Relaxed structures: LiMgVO4

In LiMgVO4, one Li atom in 4 was replaced by Zn, Cd or Pt. All runs used one cell of 28 atoms, in which the atoms and the lattice relaxed.

LiMgVO4 (Cmcm), relaxed in PBEsol (VASP):
{"group": "Cmcm", "cell": {"a": 5.613, "b": 8.572, "c": 6.225}, "sites": [["Li", "4c", 0, 0.1624, 0.25], ["Mg", "4b", 0, 0.5, 0], ["O", "8f", 0, 0.2593, 0.5295], ["O", "8g", 0.2457, 0.0197, 0.75], ["V", "4c", 0, 0.1454, 0.75]]}

Zn substituting for Li in LiMgVO4 (Cmcm), 1 in 4, spin-polarized, relaxed in PBEsol (VASP):
{"group": "Imm2", "cell": {"a": 5.617, "b": 12.462, "c": 8.636}, "sites": [["Li", "2b", 0, 0.5, 0.1599], ["Li", "4d", 0, 0.2503, 0.8397], ["Mg", "4d", 0, 0.1259, 0.5022], ["Mg", "4d", 0, 0.3764, 0.4999], ["O", "4c", 0.2441, 0, 0.9862], ["O", "4c", 0.2458, 0.5, 0.9796], ["O", "4d", 0, 0.1142, 0.7376], ["O", "4d", 0, 0.1384, 0.2612], ["O", "4d", 0, 0.3617, 0.2587], ["O", "4d", 0, 0.3897, 0.7416], ["O", "8e", 0.2449, 0.2499, 0.0197], ["V", "2a", 0, 0, 0.8435], ["V", "2b", 0, 0.5, 0.8546], ["V", "4d", 0, 0.2515, 0.1453], ["Zn", "2a", 0, 0, 0.1589]]}

Cd substituting for Li in LiMgVO4 (Cmcm), 1 in 4, spin-polarized, relaxed in PBEsol (VASP):
{"group": "Imm2", "cell": {"a": 5.615, "b": 12.689, "c": 8.716}, "sites": [["Cd", "2b", 0, 0.5, 0.8212], ["Li", "2a", 0, 0, 0.8453], ["Li", "4d", 0, 0.2496, 0.161], ["Mg", "4d", 0, 0.1234, 0.5062], ["Mg", "4d", 0, 0.3713, 0.4923], ["O", "4c", 0.2484, 0, 0.0259], ["O", "4c", 0.2492, 0.5, 0.0242], ["O", "4d", 0, 0.1081, 0.2616], ["O", "4d", 0, 0.1323, 0.7474], ["O", "4d", 0, 0.345, 0.7247], ["O", "4d", 0, 0.3867, 0.2617], ["O", "8e", 0.2457, 0.2512, 0.9775], ["V", "2a", 0, 0, 0.1487], ["V", "2b", 0, 0.5, 0.1579], ["V", "4d", 0, 0.2434, 0.8535]]}

Pt substituting for Li in LiMgVO4 (Cmcm), 1 in 4, spin-polarized, relaxed in PBEsol (VASP):
28
Lattice="-5.6414 0.1091 0 2.9041 -4.3219 6.4277 2.7374 4.2128 6.4277" pbc="T T T"
Mg -2.752 0.046 0.052
O -4.28 0.225 1.596
O -1.449 0.163 1.702
Mg -2.97 0.097 3.202
O 0.025 -2.237 3.381
O -2.827 2.139 3.455
Pt -2.824 -2.343 4.823
V -0.087 -1.347 4.823
O -1.71 -0.507 4.823
O 1.138 -0.064 4.823
Li 0.095 1.569 4.823
V -2.722 3.132 4.823
O -2.827 2.139 6.192
O 0.025 -2.237 6.265
Mg 2.671 -0.012 6.444
O 0.063 2.196 6.596
O 2.778 -2.097 6.791
O -1.449 0.163 7.945
V -0.033 1.187 7.941
Li 0.006 -1.454 8.048
Li 2.743 2.759 8.027
V 2.871 -3.135 8.134
O 1.361 0.116 8.05
O -0.126 2.225 9.283
O 2.967 -2.126 9.479
Mg 2.889 -0.063 9.595
O 1.757 -0.478 11.251
O 4.493 -0.081 11.251
